Relaxed structures: FeCo2Ge2

The amount of Sb in FeCo2Ge2 was varied, by putting it in place of one Ge atom (9-fold site) in cells of 20 and 10 atoms. In each cell the atoms and the lattice relaxed.

FeCo2Ge2 (Pmma), spin-polarized, relaxed in r2SCAN+rVV10:
{"group": "Pmma", "cell": {"a": 4.954, "b": 3.779, "c": 6.694}, "sites": [["Co", "2d", 0, 0.5, 0.5], ["Co", "2f", 0.25, 0.5, 0.835], ["Fe", "2a", 0, 0, 0], ["Ge", "2e", 0.25, 0, 0.6166], ["Ge", "2f", 0.25, 0.5, 0.1957]]}

FeCo2Ge2 (Pmma), spin-polarized, relaxed in HSE06 (doubtful):
{"group": "Pmma", "cell": {"a": 5.057, "b": 3.798, "c": 6.792}, "sites": [["Co", "2d", 0, 0.5, 0.5], ["Co", "2f", 0.25, 0.5, 0.8473], ["Fe", "2a", 0, 0, 0], ["Ge", "2e", 0.25, 0, 0.6091], ["Ge", "2f", 0.25, 0.5, 0.2071]]}

Sb substituting for Ge (9-fold site) in FeCo2Ge2 (Pmma), 12.5% Sb, spin-polarized, relaxed in r2SCAN:
{"group": "Fmm2", "cell": {"a": 7.601, "b": 10.032, "c": 13.678}, "sites": [["Co", "4a", 0, 0, 0.2038], ["Co", "4a", 0, 0, 0.7135], ["Co", "8c", 0, 0.1238, 0.8763], ["Co", "8c", 0, 0.1277, 0.3691], ["Co", "8c", 0, 0.2374, 0.0423], ["Fe", "16e", 0.2483, 0.1266, 0.1284], ["Ge", "4a", 0, 0, 0.0255], ["Ge", "8b", 0.25, 0.25, 0.4324], ["Ge", "8c", 0, 0.245, 0.7225], ["Ge", "8d", 0.2499, 0, 0.3158], ["Sb", "4a", 0, 0, 0.5268]]}

Sb substituting for Ge (9-fold site) in FeCo2Ge2 (Pmma), 12.5% Sb, spin-polarized, relaxed in PBEsol:
{"group": "Fmm2", "cell": {"a": 7.511, "b": 9.917, "c": 13.54}, "sites": [["Co", "4a", 0, 0, 0.2081], ["Co", "4a", 0, 0, 0.7131], ["Co", "8c", 0, 0.1239, 0.8754], ["Co", "8c", 0, 0.1277, 0.3703], ["Co", "8c", 0, 0.2436, 0.0398], ["Fe", "16e", 0.2459, 0.1275, 0.1282], ["Ge", "4a", 0, 0, 0.0293], ["Ge", "8b", 0.25, 0.25, 0.4351], ["Ge", "8c", 0, 0.2474, 0.7201], ["Ge", "8d", 0.2496, 0, 0.3132], ["Sb", "4a", 0, 0, 0.5288]]}

Sb substituting for Ge (9-fold site) in FeCo2Ge2 (Pmma), 12.5% Sb, spin-polarized, relaxed in r2SCAN+rVV10:
{"group": "Fmm2", "cell": {"a": 7.576, "b": 9.999, "c": 13.622}, "sites": [["Co", "4a", 0, 0, 0.4633], ["Co", "4a", 0, 0, 0.9543], ["Co", "8c", 0, 0.1239, 0.6262], ["Co", "8c", 0, 0.1277, 0.1192], ["Co", "8c", 0, 0.2382, 0.7921], ["Fe", "16e", 0.2479, 0.1266, 0.8783], ["Ge", "4a", 0, 0, 0.7757], ["Ge", "8b", 0.25, 0.25, 0.1826], ["Ge", "8c", 0, 0.2452, 0.4724], ["Ge", "8d", 0.25, 0, 0.0658], ["Sb", "4a", 0, 0, 0.2769]]}

Sb substituting for Ge (9-fold site) in FeCo2Ge2 (Pmma), 25% Sb, spin-polarized, relaxed in r2SCAN:
10
Lattice="0 -3.7845 0 -5.0613 0 0 0 0 -6.9416" pbc="T T T"
Fe -5.03 0 -6.855
Fe -2.562 0 -6.855
Co -1.265 -1.892 -5.721
Ge -3.796 -1.892 -5.605
Ge -1.265 0 -4.297
Co -5.045 -1.892 -3.529
Co -2.546 -1.892 -3.529
Ge -3.796 0 -2.702
Sb -1.265 -1.892 -1.35
Co -3.796 -1.892 -1.207

Sb substituting for Ge (9-fold site) in FeCo2Ge2 (Pmma), 25% Sb, spin-polarized, relaxed in PBEsol:
10
Lattice="0 -3.7539 0 -5.0117 0 0 0 0 -6.8564" pbc="T T T"
Fe -4.967 0 -6.771
Fe -2.551 0 -6.771
Co -1.253 -1.877 -5.661
Ge -3.759 -1.877 -5.555
Ge -1.253 0 -4.276
Co -4.996 -1.877 -3.485
Co -2.522 -1.877 -3.485
Ge -3.759 0 -2.632
Sb -1.253 -1.877 -1.318
Co -3.759 -1.877 -1.185

Sb substituting for Ge (9-fold site) in FeCo2Ge2 (Pmma), 25% Sb, spin-polarized, relaxed in r2SCAN+rVV10:
10
Lattice="0 -3.7727 0 -5.0458 0 0 0 0 -6.9142" pbc="T T T"
Fe -5.015 0 -6.828
Fe -2.554 0 -6.828
Co -1.261 -1.886 -5.701
Ge -3.784 -1.886 -5.583
Ge -1.261 0 -4.281
Co -5.03 -1.886 -3.515
Co -2.539 -1.886 -3.515
Ge -3.784 0 -2.687
Sb -1.261 -1.886 -1.347
Co -3.784 -1.886 -1.199

Sb substituting for Ge (9-fold site) in FeCo2Ge2 (Pmma), 25% Sb, spin-polarized, relaxed in HSE06 (doubtful):
10
Lattice="0 -3.7671 0 -5.2747 0 0 0 0 -7.4503" pbc="T T T"
Fe -5.24 0 -7.365
Fe -2.672 0 -7.365
Co -1.319 -1.884 -6.223
Ge -3.956 -1.884 -5.994
Ge -1.319 0 -4.675
Co -5.252 -1.884 -3.791
Co -2.66 -1.884 -3.791
Ge -3.956 0 -2.841
Sb -1.319 -1.884 -1.474
Co -3.956 -1.884 -1.183
